Relaxed structures: NbPt9Zn2

One point defect at a time was put into NbPt9Zn2: Pt vacancy (site 2 of 4); Pt vacancy (site 3 of 4); Pt vacancy (site 4 of 4). The perfect cell has 24 atoms. Its lattice was held, and the atoms relaxed.

A neutral Pt vacancy (site 2 of 4) in NbPt9Zn2 (P4/mmm), 24-atom cell, relaxed in r2SCAN:
{"group": "Fmmm", "cell": {"a": 7.862, "b": 7.862, "c": 23.364}, "sites": [["Nb", "8d", 0.25, 0, 0.25], ["Pt", "4a", 0, 0, 0], ["Pt", "8c", 0, 0.25, 0.25], ["Pt", "8e", 0.25, 0.25, 0], ["Pt", "8i", 0, 0, 0.1677], ["Pt", "8i", 0, 0, 0.3346], ["Pt", "16j", 0.25, 0.25, 0.1657], ["Pt", "16m", 0, 0.2477, 0.0817], ["Zn", "16n", 0.2341, 0, 0.4239]]}

A neutral Pt vacancy (site 2 of 4) in NbPt9Zn2 (P4/mmm), 24-atom cell, relaxed in PBEsol:
{"group": "Fmmm", "cell": {"a": 7.819, "b": 7.819, "c": 23.25}, "sites": [["Nb", "8d", 0.25, 0, 0.25], ["Pt", "4a", 0, 0, 0], ["Pt", "8c", 0, 0.25, 0.25], ["Pt", "8e", 0.25, 0.25, 0], ["Pt", "8i", 0, 0, 0.1675], ["Pt", "8i", 0, 0, 0.3345], ["Pt", "16j", 0.25, 0.25, 0.1658], ["Pt", "16m", 0, 0.2476, 0.0817], ["Zn", "16n", 0.2353, 0, 0.4235]]}

A neutral Pt vacancy (site 3 of 4) in NbPt9Zn2 (P4/mmm), 24-atom cell, relaxed in r2SCAN:
{"group": "I4mm", "cell": {"a": 5.559, "c": 23.364}, "sites": [["Nb", "4b", 0, 0.5, 0.4981], ["Pt", "2a", 0, 0, 0.0015], ["Pt", "2a", 0, 0, 0.1679], ["Pt", "2a", 0, 0, 0.4977], ["Pt", "2a", 0, 0, 0.6675], ["Pt", "2a", 0, 0, 0.8322], ["Pt", "8c", 0.2459, 0.2459, 0.2517], ["Pt", "8c", 0.249, 0.249, 0.5834], ["Pt", "8c", 0.2497, 0.2497, 0.4152], ["Zn", "4b", 0, 0.5, 0.1708], ["Zn", "4b", 0, 0.5, 0.3308]]}

A neutral Pt vacancy (site 3 of 4) in NbPt9Zn2 (P4/mmm), 24-atom cell, relaxed in PBEsol:
{"group": "I4mm", "cell": {"a": 5.529, "c": 23.25}, "sites": [["Nb", "4b", 0, 0.5, 0.4982], ["Pt", "2a", 0, 0, 0.0012], ["Pt", "2a", 0, 0, 0.168], ["Pt", "2a", 0, 0, 0.4977], ["Pt", "2a", 0, 0, 0.6677], ["Pt", "2a", 0, 0, 0.8322], ["Pt", "8c", 0.246, 0.246, 0.2517], ["Pt", "8c", 0.2491, 0.2491, 0.5834], ["Pt", "8c", 0.2498, 0.2498, 0.4152], ["Zn", "4b", 0, 0.5, 0.1706], ["Zn", "4b", 0, 0.5, 0.3309]]}

A neutral Pt vacancy (site 4 of 4) in NbPt9Zn2 (P4/mmm), 24-atom cell, relaxed in r2SCAN:
23
Lattice="3.9309 3.9309 0 3.9309 -3.9309 0 -3.9309 0 -11.6822" pbc="T T T"
Nb 0 -3.914 -11.638
Pt -1.904 -1.965 -11.647
Pt 1.904 -1.965 -11.647
Nb 0 -0.017 -11.638
Pt -1.965 0 -9.726
Pt 1.965 0 -9.726
Pt 0 1.965 -9.734
Pt 1.966 -1.965 -7.825
Zn 0 -0.068 -7.769
Zn 3.931 0.068 -7.769
Pt 1.964 1.965 -7.825
Pt 0 -1.965 -5.88
Pt -1.965 0 -5.868
Pt 1.965 0 -5.868
Pt 3.931 -1.965 -5.83
Zn 0 -0.005 -3.98
Zn 3.931 0.005 -3.98
Pt 1.959 -1.965 -3.897
Pt 1.972 1.965 -3.897
Pt 3.931 -1.965 -1.933
Pt 1.965 0 -1.914
Pt 5.896 0 -1.914
Pt 3.931 1.965 -1.915

A neutral Pt vacancy (site 4 of 4) in NbPt9Zn2 (P4/mmm), 24-atom cell, relaxed in PBEsol:
23
Lattice="3.9093 3.9093 0 3.9093 -3.9093 0 -3.9093 0 -11.625" pbc="T T T"
Nb 0 -3.89 -11.579
Pt -1.907 -1.955 -11.593
Pt 1.907 -1.955 -11.593
Nb 0 -0.019 -11.579
Pt -1.955 0 -9.679
Pt 1.955 0 -9.679
Pt 0 1.955 -9.684
Pt 1.955 -1.955 -7.783
Pt 1.954 1.955 -7.783
Zn 0 -0.068 -7.735
Zn 3.909 0.068 -7.735
Pt 0 -1.955 -5.846
Pt -1.955 0 -5.836
Pt 1.955 0 -5.836
Pt 0 1.955 -5.812
Zn 0 -0.005 -3.955
Zn 3.909 0.005 -3.955
Pt 1.953 -1.955 -3.879
Pt 1.956 1.955 -3.879
Pt 3.909 -1.955 -1.919
Pt 1.955 0 -1.907
Pt 5.864 0 -1.907
Pt 3.909 1.955 -1.909
